Relaxed structures: Pb2MgSe2Te

In Pb2MgSe2Te, every Pb atom was replaced by Ge, Cd or Hg. Each began in the structure of Pb2MgSe2Te, and the atoms and the lattice relaxed within its symmetry.

Pb2MgSe2Te (Immm), relaxed in PBEsol (our DFT code):
{"group": "Immm", "cell": {"a": 4.237, "b": 6.041, "c": 12.821}, "sites": [["Mg", "2a", 0, 0, 0], ["Pb", "4i", 0, 0, 0.3203], ["Se", "4j", 0, 0.5, 0.3556], ["Te", "2d", 0, 0.5, 0]]}

Pb2MgSe2Te (Immm), relaxed in LDA (VASP):
{"group": "Immm", "cell": {"a": 4.203, "b": 5.99, "c": 12.716}, "sites": [["Mg", "2a", 0, 0, 0], ["Pb", "4i", 0, 0, 0.3196], ["Se", "4j", 0, 0.5, 0.356], ["Te", "2d", 0, 0.5, 0]]}

Pb2MgSe2Te (Immm), relaxed in HSE06 (our DFT code):
{"group": "Immm", "cell": {"a": 4.265, "b": 6.1, "c": 12.949}, "sites": [["Mg", "2a", 0, 0, 0], ["Pb", "4i", 0, 0, 0.3215], ["Se", "4j", 0, 0.5, 0.3559], ["Te", "2d", 0, 0.5, 0]]}

Ge2MgSe2Te (Immm), unstable to distortion according to a learned potential, relaxed in PBEsol (our DFT code):
{"group": "Immm", "cell": {"a": 4.031, "b": 5.655, "c": 12.034}, "sites": [["Ge", "4i", 0, 0, 0.3244], ["Mg", "2a", 0, 0, 0], ["Se", "4j", 0, 0.5, 0.3378], ["Te", "2d", 0, 0.5, 0]]}

Ge2MgSe2Te (Immm), unstable to distortion according to a learned potential, relaxed in LDA (VASP):
{"group": "Immm", "cell": {"a": 4.006, "b": 5.62, "c": 11.953}, "sites": [["Ge", "4i", 0, 0, 0.3243], ["Mg", "2a", 0, 0, 0], ["Se", "4j", 0, 0.5, 0.3386], ["Te", "2d", 0, 0.5, 0]]}

Ge2MgSe2Te (Immm), unstable to distortion according to a learned potential, relaxed in r2SCAN+rVV10 (our DFT code):
{"group": "Immm", "cell": {"a": 4.048, "b": 5.687, "c": 12.094}, "sites": [["Ge", "4i", 0, 0, 0.3249], ["Mg", "2a", 0, 0, 0], ["Se", "4j", 0, 0.5, 0.3389], ["Te", "2d", 0, 0.5, 0]]}

Ge2MgSe2Te (Immm), unstable to distortion according to a learned potential, relaxed in HSE06 (our DFT code):
{"group": "Immm", "cell": {"a": 4.058, "b": 5.701, "c": 12.13}, "sites": [["Ge", "4i", 0, 0, 0.3246], ["Mg", "2a", 0, 0, 0], ["Se", "4j", 0, 0.5, 0.3387], ["Te", "2d", 0, 0.5, 0]]}

Cd2MgSe2Te (Immm), relaxed in r2SCAN (our DFT code):
{"group": "Immm", "cell": {"a": 4.055, "b": 5.818, "c": 12.204}, "sites": [["Cd", "4i", 0, 0, 0.3199], ["Mg", "2a", 0, 0, 0], ["Se", "4j", 0, 0.5, 0.3396], ["Te", "2d", 0, 0.5, 0]]}

Cd2MgSe2Te (Immm), relaxed in PBEsol (our DFT code):
{"group": "Immm", "cell": {"a": 4.001, "b": 5.769, "c": 12.122}, "sites": [["Cd", "4i", 0, 0, 0.3195], ["Mg", "2a", 0, 0, 0], ["Se", "4j", 0, 0.5, 0.3395], ["Te", "2d", 0, 0.5, 0]]}

Cd2MgSe2Te (Immm), relaxed in LDA (VASP):
{"group": "Immm", "cell": {"a": 3.962, "b": 5.721, "c": 12.021}, "sites": [["Cd", "4i", 0, 0, 0.3195], ["Mg", "2a", 0, 0, 0], ["Se", "4j", 0, 0.5, 0.3397], ["Te", "2d", 0, 0.5, 0]]}

Cd2MgSe2Te (Immm), relaxed in r2SCAN+rVV10 (our DFT code):
{"group": "Immm", "cell": {"a": 4.035, "b": 5.785, "c": 12.146}, "sites": [["Cd", "4i", 0, 0, 0.3199], ["Mg", "2a", 0, 0, 0], ["Se", "4j", 0, 0.5, 0.3397], ["Te", "2d", 0, 0.5, 0]]}

Cd2MgSe2Te (Immm), relaxed in HSE06 (our DFT code):
{"group": "Immm", "cell": {"a": 4.056, "b": 5.806, "c": 12.188}, "sites": [["Cd", "4i", 0, 0, 0.3199], ["Mg", "2a", 0, 0, 0], ["Se", "4j", 0, 0.5, 0.3396], ["Te", "2d", 0, 0.5, 0]]}

Hg2MgSe2Te (Immm), unstable to distortion according to a learned potential, relaxed in r2SCAN (our DFT code):
{"group": "Immm", "cell": {"a": 4.019, "b": 5.981, "c": 12.235}, "sites": [["Hg", "4i", 0, 0, 0.3217], ["Mg", "2a", 0, 0, 0], ["Se", "4j", 0, 0.5, 0.3429], ["Te", "2d", 0, 0.5, 0]]}

Hg2MgSe2Te (Immm), unstable to distortion according to a learned potential, relaxed in LDA (VASP):
{"group": "Immm", "cell": {"a": 3.982, "b": 5.779, "c": 12.09}, "sites": [["Hg", "4i", 0, 0, 0.3227], ["Mg", "2a", 0, 0, 0], ["Se", "4j", 0, 0.5, 0.342], ["Te", "2d", 0, 0.5, 0]]}

Hg2MgSe2Te (Immm), unstable to distortion according to a learned potential, relaxed in r2SCAN+rVV10 (our DFT code):
{"group": "Immm", "cell": {"a": 4.006, "b": 5.9, "c": 12.214}, "sites": [["Hg", "4i", 0, 0, 0.3219], ["Mg", "2a", 0, 0, 0], ["Se", "4j", 0, 0.5, 0.3429], ["Te", "2d", 0, 0.5, 0]]}

Hg2MgSe2Te (Immm), unstable to distortion according to a learned potential, relaxed in HSE06 (our DFT code):
{"group": "Immm", "cell": {"a": 4.005, "b": 5.958, "c": 12.231}, "sites": [["Hg", "4i", 0, 0, 0.321], ["Mg", "2a", 0, 0, 0], ["Se", "4j", 0, 0.5, 0.3422], ["Te", "2d", 0, 0.5, 0]]}

Cd2MgSe2Te (Immm), held on the lattice of Pb2MgSe2Te, relaxed in r2SCAN (our DFT code):
{"group": "Immm", "cell": {"a": 4.269, "b": 6.109, "c": 12.989}, "sites": [["Cd", "4i", 0, 0, 0.3193], ["Mg", "2a", 0, 0, 0], ["Se", "4j", 0, 0.5, 0.3356], ["Te", "2d", 0, 0.5, 0]]}

Cd2MgSe2Te (Immm), held on the lattice of Pb2MgSe2Te, relaxed in PBEsol (our DFT code):
{"group": "Immm", "cell": {"a": 4.238, "b": 6.04, "c": 12.819}, "sites": [["Cd", "4i", 0, 0, 0.319], ["Mg", "2a", 0, 0, 0], ["Se", "4j", 0, 0.5, 0.3353], ["Te", "2d", 0, 0.5, 0]]}

Cd2MgSe2Te (Immm), held on the lattice of Pb2MgSe2Te, relaxed in LDA (VASP):
{"group": "Immm", "cell": {"a": 4.205, "b": 5.989, "c": 12.711}, "sites": [["Cd", "4i", 0, 0, 0.3191], ["Mg", "2a", 0, 0, 0], ["Se", "4j", 0, 0.5, 0.3353], ["Te", "2d", 0, 0.5, 0]]}

Cd2MgSe2Te (Immm), held on the lattice of Pb2MgSe2Te, relaxed in r2SCAN+rVV10 (our DFT code):
{"group": "Immm", "cell": {"a": 4.246, "b": 6.074, "c": 12.919}, "sites": [["Cd", "4i", 0, 0, 0.3194], ["Mg", "2a", 0, 0, 0], ["Se", "4j", 0, 0.5, 0.3357], ["Te", "2d", 0, 0.5, 0]]}

Cd2MgSe2Te (Immm), held on the lattice of Pb2MgSe2Te, relaxed in HSE06 (our DFT code):
{"group": "Immm", "cell": {"a": 4.265, "b": 6.099, "c": 12.949}, "sites": [["Cd", "4i", 0, 0, 0.3193], ["Mg", "2a", 0, 0, 0], ["Se", "4j", 0, 0.5, 0.3356], ["Te", "2d", 0, 0.5, 0]]}
